Relaxed structures from a DFT study of interstitial O in GaAs (F-43m); neutral

They can include metastable forms, forms that only their symmetry keeps from distorting, and reference structures, such as a clean host or a free molecule. Many lattices were held, and may come from another functional.

A supercell with the defect (108 As, 108 Ga and 1 O atoms), relaxed in r2SCAN:
217
Lattice="0 17.0155 0 -17.0155 0 0 0 0 17.0155" pbc="T T T"
Ga -8.503 2.831 0.001
Ga -2.836 2.843 0.013
Ga -5.672 5.672 0.006
Ga -0.116 5.787 0.036
Ga -14.189 8.511 0.012
Ga -8.506 8.503 0.002
Ga -2.881 8.552 0.013
Ga -11.342 11.34 0.004
Ga -0.002 11.345 0.006
Ga -5.683 11.357 0.005
Ga -14.176 14.175 -0.001
Ga -2.828 14.182 0.004
Ga -11.309 16.971 0.048
Ga -5.668 17.013 0.004
Ga -14.446 3.081 0.205
As -9.922 1.423 1.434
As -4.253 1.417 1.424
As -7.088 4.248 1.423
As -1.445 4.272 1.446
As -15.617 7.113 1.442
As -9.926 7.078 1.414
As -4.267 7.099 1.429
As -12.762 9.925 1.424
As -7.095 9.929 1.42
As -1.427 9.936 1.428
As -15.594 12.76 1.422
As -9.931 12.767 1.42
As -4.254 12.767 1.419
As -12.778 15.595 1.439
As -7.095 15.598 1.417
As -1.4 15.603 1.41
As -15.658 1.427 1.509
As -12.753 4.284 1.461
Ga -8.504 -0.001 2.847
Ga -5.67 2.834 2.844
Ga -8.508 5.667 2.838
Ga -11.344 8.5 2.833
Ga -5.683 8.513 2.845
Ga -14.18 11.342 2.843
Ga -8.513 11.345 2.835
Ga -2.842 11.352 2.844
Ga -11.349 14.178 2.848
Ga -5.674 14.181 2.834
Ga 0.001 14.18 2.837
Ga -2.829 17.012 2.832
Ga -14.186 0.009 2.865
Ga -11.348 2.83 2.858
Ga -0.054 2.848 2.895
Ga -14.19 5.695 2.862
Ga -2.858 5.682 2.858
Ga -0.011 8.527 2.858
As -9.927 9.919 4.25
As -4.251 15.595 4.248
As -12.762 1.418 4.276
As -7.085 1.416 4.263
As -1.449 1.414 4.287
As -15.607 4.262 4.272
As -9.924 4.252 4.262
As -4.267 4.256 4.272
As -12.764 7.097 4.267
As -7.097 7.088 4.259
As -1.425 7.095 4.268
As -15.601 9.935 4.27
As -4.257 9.926 4.259
As -12.763 12.756 4.264
As -7.088 12.757 4.25
As -1.419 12.766 4.258
As -15.602 15.593 4.266
As -9.925 15.595 4.261
Ga -0.004 0 5.682
Ga -14.187 2.841 5.685
Ga -8.505 2.834 5.678
Ga -2.849 2.84 5.694
Ga -11.347 5.668 5.677
Ga -5.682 5.674 5.684
Ga -0.006 5.679 5.688
Ga -14.186 8.504 5.678
Ga -8.512 8.505 5.675
Ga -2.841 8.511 5.682
Ga -11.343 11.331 5.671
Ga -5.673 11.342 5.675
Ga -0.005 11.35 5.681
Ga -14.182 14.174 5.68
Ga -8.502 14.172 5.669
Ga -2.838 14.18 5.673
Ga -11.339 17.01 5.684
Ga -5.661 17.013 5.671
As -15.599 1.415 7.1
As -9.92 1.414 7.096
As -4.249 1.411 7.099
As -12.762 4.251 7.1
As -7.093 4.251 7.101
As -1.418 4.252 7.103
As -15.598 7.088 7.104
As -9.928 7.084 7.092
As -4.256 7.087 7.099
As -12.757 9.904 7.085
As -7.089 9.919 7.091
As -1.418 9.924 7.098
As -9.917 12.747 7.081
As -15.6 12.758 7.099
As -4.251 12.757 7.091
As -12.76 15.59 7.095
As -7.076 15.587 7.081
As -1.421 15.594 7.094
Ga -2.827 -0.001 8.518
Ga -17.012 2.834 8.521
Ga -11.34 2.832 8.514
Ga -5.655 2.837 8.502
Ga -14.18 5.666 8.521
Ga -8.514 5.669 8.514
Ga -2.834 5.671 8.517
Ga -11.345 8.494 8.516
Ga -5.673 8.504 8.513
Ga -0.002 8.504 8.517
Ga -14.183 11.311 8.487
Ga -8.504 11.334 8.508
Ga -2.835 11.342 8.513
Ga -11.336 14.161 8.493
Ga -5.664 14.175 8.509
Ga -0.004 14.18 8.512
Ga -14.178 17.008 8.512
Ga -8.489 17.007 8.494
As -12.757 1.409 9.928
As -7.056 1.406 9.901
As -1.409 1.413 9.94
As -15.591 4.244 9.943
As -4.248 4.25 9.933
As -9.93 4.252 9.935
As -12.761 7.079 9.941
As -7.09 7.082 9.929
As -1.414 7.083 9.936
As -15.598 9.918 9.932
As -9.92 9.911 9.925
As -4.251 9.919 9.929
As -12.749 12.709 9.882
As -7.08 12.75 9.923
As -1.416 12.759 9.93
As -15.601 15.593 9.928
As -9.901 15.574 9.898
As -4.245 15.591 9.929
Ga -8.458 2.835 11.295
Ga -5.668 5.669 11.345
Ga -8.507 8.496 11.347
Ga -2.834 8.502 11.348
Ga -11.339 11.325 11.34
Ga -5.665 11.337 11.347
Ga -0.002 11.338 11.347
Ga -14.185 14.102 11.269
Ga -8.496 14.167 11.338
Ga -11.319 16.989 11.302
Ga -5.658 17.012 11.345
Ga -16.996 0.012 11.367
Ga -14.171 2.821 11.361
Ga -2.826 2.837 11.354
Ga -17.012 5.664 11.358
Ga -11.358 5.655 11.371
Ga -14.183 8.5 11.352
Ga -2.826 14.179 11.35
As -12.718 15.469 12.637
As -9.841 1.382 12.676
As -15.566 1.407 12.799
As -4.246 1.415 12.768
As -12.766 4.23 12.802
As -7.084 4.248 12.761
As -1.402 4.239 12.78
As -15.593 7.081 12.776
As -9.927 7.082 12.769
As -4.252 7.083 12.763
As -12.761 9.918 12.765
As -7.084 9.913 12.761
As -1.419 9.922 12.763
As -9.907 12.736 12.752
As -15.597 12.753 12.76
As -4.246 12.757 12.762
As -7.072 15.582 12.755
As -1.408 15.599 12.769
Ga -14.129 16.846 14.029
Ga -11.216 2.81 14.079
Ga -2.825 0.001 14.188
Ga -16.984 2.843 14.228
Ga -5.667 2.833 14.182
Ga -14.194 5.661 14.224
Ga -8.503 5.668 14.183
Ga -2.835 5.666 14.181
Ga -11.342 8.504 14.186
Ga -5.668 8.502 14.181
Ga -0.001 8.509 14.183
Ga -14.179 11.338 14.18
Ga -8.497 11.328 14.18
Ga -2.83 11.345 14.183
Ga -11.328 14.144 14.163
Ga -17.003 14.184 14.187
Ga -5.659 14.173 14.182
Ga -8.483 17.001 14.168
As -12.516 1.143 15.291
As -7.086 1.412 15.598
As -1.414 1.425 15.611
As -9.92 4.241 15.595
As -4.254 4.253 15.604
As -12.767 7.095 15.609
As -7.086 7.087 15.6
As -1.489 7.157 15.596
As -15.6 9.926 15.603
As -9.924 9.922 15.602
As -4.278 9.951 15.596
As -12.758 12.755 15.597
As -7.092 12.762 15.594
As -1.411 12.763 15.6
As -15.568 15.606 15.592
As -9.917 15.583 15.581
As -4.248 15.597 15.602
O -13.877 2.163 15.736
As -15.743 4.407 15.652
Ga -16.992 0.024 17.014
Ga -11.35 5.668 17.006
Ga -8.505 14.174 17.011

A supercell with the defect (32 As, 32 Ga and 1 O atoms), relaxed in HSE06 with r2SCAN's correction to the forces for the k-mesh:
65
Lattice="0 11.3332 0 -11.3332 0 0 0 0 11.3332" pbc="T T T"
Ga -11.311 0.044 0.015
Ga -2.831 2.841 0.008
Ga -5.671 5.691 0.001
Ga -0.012 5.686 0.012
Ga -2.783 8.453 0.016
Ga -8.756 3.016 0.255
As -4.248 1.409 1.401
As -7.075 4.294 1.445
As -1.438 4.273 1.434
As -9.914 7.101 1.415
As -4.259 7.097 1.425
As -1.4 9.924 1.404
As -7.082 9.961 1.39
As -10.074 1.469 1.576
Ga -8.515 0.044 2.814
Ga -5.679 2.82 2.824
Ga -8.51 5.683 2.843
Ga -2.856 5.678 2.846
Ga -5.691 8.527 2.816
Ga 0 8.511 2.834
Ga -2.829 11.331 2.822
Ga -0.12 2.868 2.954
As -4.257 4.232 4.248
As -7.077 7.073 4.224
As -1.415 7.087 4.249
As -9.904 9.923 4.235
As -4.241 9.913 4.232
As -7.088 1.423 4.252
As -1.479 1.401 4.314
As -9.932 4.272 4.271
Ga -5.669 5.661 5.65
Ga -8.516 8.45 5.613
Ga -5.658 11.325 5.641
Ga -8.507 2.841 5.666
Ga -2.871 2.825 5.705
Ga -0.012 5.677 5.689
Ga -2.827 8.502 5.662
Ga -11.321 11.332 5.665
As -7.044 9.811 6.977
As -9.898 1.409 7.084
As -4.271 1.4 7.106
As -1.412 4.231 7.092
As -7.098 4.272 7.079
As -9.925 7.097 7.092
As -4.228 7.056 7.063
As -1.399 9.913 7.076
Ga -8.459 11.205 8.346
Ga -11.321 2.82 8.515
Ga -5.651 2.892 8.484
Ga -8.501 5.692 8.506
Ga -2.815 5.661 8.502
Ga -11.315 8.527 8.525
Ga -5.641 8.463 8.475
Ga -2.807 11.326 8.494
As -6.832 1.106 9.663
As -1.417 1.423 9.923
As -9.947 4.299 9.911
As -4.245 4.271 9.931
As -7.081 7.102 9.916
As -1.393 7.076 9.911
As -4.148 9.816 9.879
As -9.888 9.961 9.914
O -8.056 1.494 10.854
Ga -8.497 8.524 11.33
Ga -5.517 11.21 11.295

A supercell with the defect (32 As, 32 Ga and 1 O atoms), relaxed in PBEsol with r2SCAN's correction to the forces for the k-mesh:
65
Lattice="0 11.3667 0 -11.3667 0 0 0 0 11.3667" pbc="T T T"
Ga -11.35 0.046 0.017
Ga -2.84 2.851 0.009
Ga -11.36 5.685 0.007
Ga -5.687 5.714 0.004
Ga -2.775 8.462 0.022
Ga -8.777 3.011 0.258
As -4.264 1.413 1.4
As -7.097 4.311 1.447
As -1.44 4.287 1.435
As -9.941 7.121 1.415
As -4.272 7.122 1.435
As -7.1 9.994 1.391
As -1.403 9.953 1.41
As -10.12 1.476 1.586
Ga -8.54 0.05 2.81
Ga -2.84 0 2.828
Ga -5.7 2.826 2.826
Ga -11.364 8.535 2.842
Ga -5.71 8.558 2.826
Ga -8.534 5.703 2.85
Ga -2.863 5.695 2.854
Ga -0.132 2.884 2.974
As -7.096 7.096 4.239
As -4.255 9.946 4.247
As -9.926 9.954 4.24
As -7.112 1.428 4.262
As -1.493 1.402 4.333
As -4.268 4.238 4.254
As -9.961 4.29 4.283
As -1.418 7.109 4.26
Ga -8.541 8.477 5.631
Ga -2.891 2.829 5.731
Ga -8.533 2.852 5.68
Ga -5.68 5.675 5.661
Ga -0.013 5.697 5.708
Ga -2.835 8.529 5.677
Ga -11.352 11.362 5.673
Ga -5.679 11.361 5.659
As -7.067 9.846 7.005
As -9.932 1.415 7.097
As -4.302 1.407 7.14
As -1.419 4.242 7.109
As -7.119 4.29 7.096
As -9.958 7.125 7.115
As -4.239 7.075 7.08
As -1.402 9.946 7.094
Ga -8.492 11.25 8.375
Ga -11.36 2.824 8.532
Ga -5.681 2.912 8.527
Ga -8.524 5.714 8.525
Ga -2.82 5.679 8.526
Ga -5.656 8.486 8.499
Ga -2.82 11.36 8.515
Ga -11.349 8.561 8.554
As -6.847 1.1 9.707
As -1.426 1.426 9.95
As -9.959 4.291 9.927
As -7.102 7.125 9.944
As -1.382 7.086 9.94
As -4.142 9.824 9.905
As -9.918 9.998 9.949
As -4.254 4.292 9.964
O -8.011 1.438 11.009
Ga -5.513 11.224 11.325
Ga -8.52 8.551 11.364
